Relaxed structures: LuScTa2O8

In LuScTa2O8, every Lu atom was replaced by Ti, V or In. Each began in the structure of LuScTa2O8, and the atoms and the lattice relaxed within its symmetry.

ScTiTa2O8 (P2), spin-polarized, relaxed in PBEsol (VASP):
{"group": "P2", "cell": {"a": 4.725, "b": 5.665, "c": 5.077, "beta": 90.02}, "sites": [["O", "2e", 0.232, 0.1234, 0.8319], ["O", "2e", 0.2335, 0.8862, 0.3473], ["O", "2e", 0.2726, 0.3848, 0.3285], ["O", "2e", 0.2858, 0.6095, 0.8248], ["Sc", "1a", 0, 0.8352, 0], ["Ta", "1c", 0.5, 0.3243, 0], ["Ta", "1d", 0.5, 0.672, 0.5], ["Ti", "1b", 0, 0.1609, 0.5]]}

ScVTa2O8 (P2), spin-polarized, relaxed in PBEsol (VASP):
{"group": "P2", "cell": {"a": 4.701, "b": 5.641, "c": 5.06, "beta": 90.11}, "sites": [["O", "2e", 0.231, 0.8755, 0.671], ["O", "2e", 0.2346, 0.1107, 0.1516], ["O", "2e", 0.2705, 0.6158, 0.171], ["O", "2e", 0.2863, 0.39, 0.6733], ["Sc", "1b", 0, 0.1629, 0.5], ["Ta", "1c", 0.5, 0.3307, 0], ["Ta", "1d", 0.5, 0.677, 0.5], ["V", "1a", 0, 0.8455, 0]]}

ScInTa2O8 (P2), relaxed in PBEsol (VASP):
{"group": "P2", "cell": {"a": 4.828, "b": 5.743, "c": 5.134, "beta": 91.3}, "sites": [["In", "1b", 0, 0.176, 0.5], ["O", "2e", 0.2377, 0.8805, 0.3402], ["O", "2e", 0.2381, 0.115, 0.8534], ["O", "2e", 0.2824, 0.607, 0.8146], ["O", "2e", 0.2853, 0.3983, 0.3148], ["Sc", "1a", 0, 0.8197, 0], ["Ta", "1c", 0.5, 0.3258, 0], ["Ta", "1d", 0.5, 0.6766, 0.5]]}

ScTiTa2O8 (P2), held on the lattice of LuScTa2O8, spin-polarized, relaxed in r2SCAN (VASP):
{"group": "P2", "cell": {"a": 4.919, "b": 5.714, "c": 5.18, "beta": 92.49}, "sites": [["O", "2e", 0.2296, 0.1249, 0.8459], ["O", "2e", 0.232, 0.8824, 0.3521], ["O", "2e", 0.283, 0.3811, 0.3194], ["O", "2e", 0.2941, 0.6139, 0.8168], ["Sc", "1a", 0, 0.8311, 0], ["Ta", "1c", 0.5, 0.3271, 0], ["Ta", "1d", 0.5, 0.6711, 0.5], ["Ti", "1b", 0, 0.1659, 0.5]]}

ScTiTa2O8 (P2), held on the lattice of LuScTa2O8, spin-polarized, relaxed in PBEsol (VASP):
{"group": "P2", "cell": {"a": 4.905, "b": 5.693, "c": 5.157, "beta": 92.51}, "sites": [["O", "2e", 0.2268, 0.1275, 0.8395], ["O", "2e", 0.23, 0.8831, 0.3538], ["O", "2e", 0.2822, 0.3803, 0.3211], ["O", "2e", 0.2937, 0.6157, 0.8194], ["Sc", "1a", 0, 0.8331, 0], ["Ta", "1c", 0.5, 0.3293, 0], ["Ta", "1d", 0.5, 0.6669, 0.5], ["Ti", "1b", 0, 0.1576, 0.5]]}
